Relaxed structures: Bi2SeO5

Biaxial strain was applied to Bi2SeO5 in the (100) plane. Positive strain is tensile. The atoms and the rest of the lattice relaxed, so that the only stress is the imposed one.

Bi2SeO5 (Aem2), -1.6% biaxial strain in the (100) plane, relaxed in r2SCAN+D3(BJ):
{"group": "Aem2", "cell": {"a": 11.519, "b": 16.012, "c": 5.393}, "sites": [["Bi", "4c", 0.1215, 0.25, 0.9907], ["Bi", "4c", 0.3796, 0.25, 0.4619], ["Bi", "8d", 0.1109, 0.0856, 0.4656], ["O", "4a", 0, 0, 0.2529], ["O", "4c", 0.2078, 0.25, 0.3548], ["O", "8d", 0.0145, 0.1628, 0.1888], ["O", "8d", 0.231, 0.0542, 0.0821], ["O", "8d", 0.3041, 0.1555, 0.7486], ["O", "8d", 0.4235, 0.1425, 0.1712], ["Se", "8d", 0.359, 0.0826, 0.9507]]}

Bi2SeO5 (Aem2), -1.6% biaxial strain in the (100) plane, relaxed in rVV10:
{"group": "Aem2", "cell": {"a": 11.574, "b": 16.277, "c": 5.48}, "sites": [["Bi", "4c", 0.1186, 0.25, 0.9769], ["Bi", "4c", 0.3777, 0.25, 0.4637], ["Bi", "8d", 0.1132, 0.0855, 0.4601], ["O", "4a", 0, 0, 0.2415], ["O", "4c", 0.2046, 0.25, 0.3527], ["O", "8d", 0.0108, 0.1633, 0.1878], ["O", "8d", 0.243, 0.0471, 0.0991], ["O", "8d", 0.2959, 0.1548, 0.7556], ["O", "8d", 0.4309, 0.1459, 0.1674], ["Se", "8d", 0.3643, 0.0833, 0.9498]]}

Bi2SeO5 (Aem2), -0.8% biaxial strain in the (100) plane, relaxed in r2SCAN+D3(BJ):
{"group": "Aem2", "cell": {"a": 11.437, "b": 16.142, "c": 5.436}, "sites": [["Bi", "4c", 0.1204, 0.25, 0.9943], ["Bi", "4c", 0.3788, 0.25, 0.4637], ["Bi", "8d", 0.1109, 0.0853, 0.4634], ["O", "4a", 0, 0, 0.2499], ["O", "4c", 0.206, 0.25, 0.3572], ["O", "8d", 0.0128, 0.1625, 0.1902], ["O", "8d", 0.231, 0.0544, 0.0803], ["O", "8d", 0.303, 0.1559, 0.7492], ["O", "8d", 0.4226, 0.1443, 0.1704], ["Se", "8d", 0.3593, 0.0841, 0.9509]]}

Bi2SeO5 (Aem2), -0.8% biaxial strain in the (100) plane, relaxed in rVV10:
{"group": "Aem2", "cell": {"a": 11.489, "b": 16.41, "c": 5.525}, "sites": [["Bi", "4c", 0.1178, 0.25, 0.5201], ["Bi", "4c", 0.3773, 0.25, 0.035], ["Bi", "8d", 0.1132, 0.0853, 0.0414], ["O", "4a", 0, 0, 0.2606], ["O", "4c", 0.2033, 0.25, 0.1459], ["O", "8d", 0.0095, 0.163, 0.3111], ["O", "8d", 0.243, 0.0474, 0.4029], ["O", "8d", 0.295, 0.1552, 0.7437], ["O", "8d", 0.4302, 0.1474, 0.3331], ["Se", "8d", 0.3646, 0.0847, 0.5499]]}

Bi2SeO5 (Aem2), +0.8% biaxial strain in the (100) plane, relaxed in r2SCAN+D3(BJ):
{"group": "Aem2", "cell": {"a": 11.279, "b": 16.403, "c": 5.524}, "sites": [["Bi", "4c", 0.1188, 0.25, 0.0018], ["Bi", "4c", 0.3774, 0.25, 0.4676], ["Bi", "8d", 0.1107, 0.0848, 0.4592], ["O", "4a", 0, 0, 0.2454], ["O", "4c", 0.2027, 0.25, 0.3613], ["O", "8d", 0.0106, 0.1617, 0.1911], ["O", "8d", 0.2316, 0.0549, 0.0779], ["O", "8d", 0.301, 0.1567, 0.7507], ["O", "8d", 0.4208, 0.148, 0.1686], ["Se", "8d", 0.3601, 0.0873, 0.9516]]}

Bi2SeO5 (Aem2), +0.8% biaxial strain in the (100) plane, relaxed in rVV10:
{"group": "Aem2", "cell": {"a": 11.333, "b": 16.674, "c": 5.614}, "sites": [["Bi", "4c", 0.1168, 0.25, 0.9863], ["Bi", "4c", 0.3764, 0.25, 0.4676], ["Bi", "8d", 0.1128, 0.0849, 0.4556], ["O", "4a", 0, 0, 0.237], ["O", "4c", 0.2008, 0.25, 0.3558], ["O", "8d", 0.0082, 0.1621, 0.1891], ["O", "8d", 0.2431, 0.0484, 0.0938], ["O", "8d", 0.2935, 0.1562, 0.758], ["O", "8d", 0.4288, 0.1503, 0.1661], ["Se", "8d", 0.3651, 0.0877, 0.9512]]}

Bi2SeO5 (Aem2), +1.6% biaxial strain in the (100) plane, relaxed in r2SCAN+D3(BJ):
{"group": "Aem2", "cell": {"a": 11.201, "b": 16.533, "c": 5.568}, "sites": [["Bi", "4c", 0.1184, 0.25, 0.4943], ["Bi", "4c", 0.3768, 0.25, 0.0303], ["Bi", "8d", 0.1105, 0.0846, 0.043], ["O", "4a", 0, 0, 0.2561], ["O", "4c", 0.201, 0.25, 0.1369], ["O", "8d", 0.01, 0.1612, 0.3093], ["O", "8d", 0.232, 0.0553, 0.4231], ["O", "8d", 0.3001, 0.1572, 0.7484], ["O", "8d", 0.42, 0.1499, 0.3322], ["Se", "8d", 0.3606, 0.0889, 0.548]]}

Bi2SeO5 (Aem2), +1.6% biaxial strain in the (100) plane, relaxed in rVV10:
{"group": "Aem2", "cell": {"a": 11.255, "b": 16.807, "c": 5.658}, "sites": [["Bi", "4c", 0.1164, 0.25, 0.9897], ["Bi", "4c", 0.376, 0.25, 0.4691], ["Bi", "8d", 0.1126, 0.0847, 0.454], ["O", "4a", 0, 0, 0.2364], ["O", "4c", 0.1995, 0.25, 0.3565], ["O", "8d", 0.0079, 0.1615, 0.1885], ["O", "8d", 0.2433, 0.049, 0.0923], ["O", "8d", 0.2928, 0.1567, 0.7589], ["O", "8d", 0.4281, 0.1518, 0.1657], ["Se", "8d", 0.3655, 0.0891, 0.9517]]}

Bi2SeO5 (Aem2), +1.6% biaxial strain in the (100) plane, other dimensions held, relaxed in r2SCAN+D3(BJ):
{"group": "Aem2", "cell": {"a": 11.357, "b": 16.533, "c": 5.568}, "sites": [["Bi", "4c", 0.1185, 0.25, 0.4939], ["Bi", "4c", 0.3748, 0.25, 0.0328], ["Bi", "8d", 0.1092, 0.0848, 0.0431], ["O", "4a", 0, 0, 0.2541], ["O", "4c", 0.201, 0.25, 0.1388], ["O", "8d", 0.0112, 0.1611, 0.3108], ["O", "8d", 0.2309, 0.0563, 0.4208], ["O", "8d", 0.2989, 0.1571, 0.749], ["O", "8d", 0.4179, 0.1505, 0.3328], ["Se", "8d", 0.358, 0.0892, 0.5467]]}

Bi2SeO5 (Aem2), +1.6% biaxial strain in the (100) plane, other dimensions held, relaxed in rVV10:
{"group": "Aem2", "cell": {"a": 11.412, "b": 16.807, "c": 5.658}, "sites": [["Bi", "4c", 0.1165, 0.25, 0.9903], ["Bi", "4c", 0.3744, 0.25, 0.4664], ["Bi", "8d", 0.1113, 0.0848, 0.454], ["O", "4a", 0, 0, 0.2383], ["O", "4c", 0.1999, 0.25, 0.3544], ["O", "8d", 0.0089, 0.1615, 0.1874], ["O", "8d", 0.2418, 0.0502, 0.094], ["O", "8d", 0.2919, 0.1569, 0.7586], ["O", "8d", 0.4263, 0.1521, 0.1655], ["Se", "8d", 0.3628, 0.0896, 0.9529]]}
